Computed properties of Al3In2GaP4As2 (Cm)

Al3In2GaP4As2 was built from In5GaP4As2 (Cm; itself made from InP by substitution) by replacing 60% of the In by Al in an ordered pattern.

How was it computed?
We optimised the atoms and lattice with plane-wave HSE06 in VASP, keeping the symmetry. For comparison we relaxed it with r2SCAN (VASP).

Computing times, on virtual CPUs of a shared Intel Xeon server
Method | k-points | One run
HSE06 (VASP) | 3×2×3 | 4.1 min on 12 CPUs
r2SCAN (VASP) | 6×4×6 | 2.4 min on 6 CPUs
LAK (VASP) | 6×4×6 | 11 min on 2 CPUs
MVS (VASP) | 6×4×6 | 4.4 min on 2 CPUs
M06 (VASP) | 4×2×4 | 7.2 min on 16 CPUs
One run is the wall time to compute the 12-atom cell from scratch, at fixed geometry with those k-points, plus any analysis of its bands, orbitals and charges, which differs between methods. Semilocal runs correct the energies, forces and stresses of HSE06 (VASP) for a coarse k-mesh, and a single run's time leaves them out.

The formation energy's elemental references include orthorhombic P. The HSE06 k-mesh is coarse, which can put its gap about 0.1 eV off.

Where are the atoms?
The crystal is monoclinic (Cm). Its primitive cell in POSCAR format:
Al3In2GaP4As2
1.0
0 4.0162 0
-2.3194 0 6.5504
8.1273 -2.0081 6.5537
P Ga As Al In
4 1 2 3 2
Direct
0.3763 0.611 0.7527
0.8798 0.1344 0.7597
0.2069 0.1395 0.4137
0.5348 0.1312 0.0696
0.4977 0.4968 0.9954
0.7121 0.6075 0.4241
0.0405 0.6269 0.081
0.999 0.0074 0.9979
0.8376 0.4943 0.6752
0.1666 0.4959 0.3333
0.3353 0.9999 0.6705
0.6634 0.0052 0.3268

What does the calculation predict?
Property | Method and value
Band gap (eV) | HSE06 gives 2.18, r2SCAN gives 1.76
Formation energy (eV/atom) | HSE06 gives −0.526, r2SCAN gives −0.543
Volume per atom (Å³) | HSE06 gives 22.90, r2SCAN gives 22.90

In HSE06 the valence edge is mainly P p and As p. PBEsol in the program VASP disagrees on the formation energy, giving −0.375 eV/atom. LDA in the program GPAW disagrees on the band gap, giving 1.19 eV. The tight-binding model GFN1-xTB has no result, as it failed a test of convergence.

What is known of its stability?
At 0 K, the machine-learned potential MACE-MPA-0 finds no imaginary vibration in a supercell of 24 atoms. Its HSE06 energy of mixing from In5GaP4As2 and Al5GaP4As2 in the Cm structure is +11 meV/atom.